Relaxed structures: SnPtSe4

Sheets with different numbers of (100) layers were taken from layered SnPtSe4, stacked as in the bulk. Indices refer to the conventional cell of the ordered crystal (P2/m). On the hexagonal axes of the simpler crystal in which Sn and Pt aren't told apart, (100) is of the type {0001}. Each sheet stands free in vacuum, and its atoms and in-plane lattice relaxed.

SnPtSe4 (P2/m), relaxed in rVV10:
{"group": "P2/m", "cell": {"a": 5.568, "b": 3.891, "c": 6.716, "beta": 91.16}, "sites": [["Pt", "1f", 0, 0.5, 0.5], ["Se", "2m", 0.2491, 0, 0.3574], ["Se", "2n", 0.2749, 0.5, 0.8161], ["Sn", "1a", 0, 0, 0]]}

A sheet of SnPtSe4 (P2/m), 1 layer, relaxed in rVV10:
6
Lattice="6.634 0 0 0 3.8339 0 0 0 16.0592" pbc="T T F"
Se 5.38 1.917 6.494
Se 2.35 0 6.613
Sn 0 0 8.03
Pt 3.317 1.917 8.03
Se 4.284 0 9.447
Se 1.254 1.917 9.565

A sheet of SnPtSe4 (P2/m), 2 layers, relaxed in rVV10:
12
Lattice="6.6684 0 0 0 3.8596 0 0 0 21.6217" pbc="T T F"
Se 5.403 1.93 6.47
Se 2.376 0 6.597
Sn 0.01 0 7.977
Pt 3.349 1.93 8.016
Se 4.328 0 9.408
Se 1.254 1.93 9.536
Se 5.527 1.93 12.086
Se 2.453 0 12.214
Sn 0.102 0 13.644
Pt 3.432 1.93 13.605
Se 4.405 0 15.025
Se 1.378 1.93 15.152

A sheet of SnPtSe4 (P2/m), 4 layers, relaxed in rVV10:
24
Lattice="6.6861 0 0 0 3.873 0 0 0 32.7468" pbc="T T F"
Se 5.422 1.937 6.419
Se 2.392 0 6.546
Sn 0.018 0 7.922
Pt 3.364 1.937 7.961
Se 4.345 0 9.347
Se 1.263 1.937 9.477
Se 5.54 1.937 12.021
Se 2.474 0 12.16
Sn 0.115 0 13.558
Pt 3.457 1.937 13.556
Se 4.441 0 14.95
Se 1.373 1.937 15.092
Se 5.651 1.937 17.655
Se 2.584 0 17.796
Sn 0.223 0 19.189
Pt 3.567 1.937 19.191
Se 4.55 0 20.586
Se 1.484 1.937 20.725
Se 5.762 1.937 23.27
Se 2.679 0 23.4
Sn 0.32 0 24.825
Pt 3.66 1.937 24.786
Se 4.633 0 26.201
Se 1.602 1.937 26.328
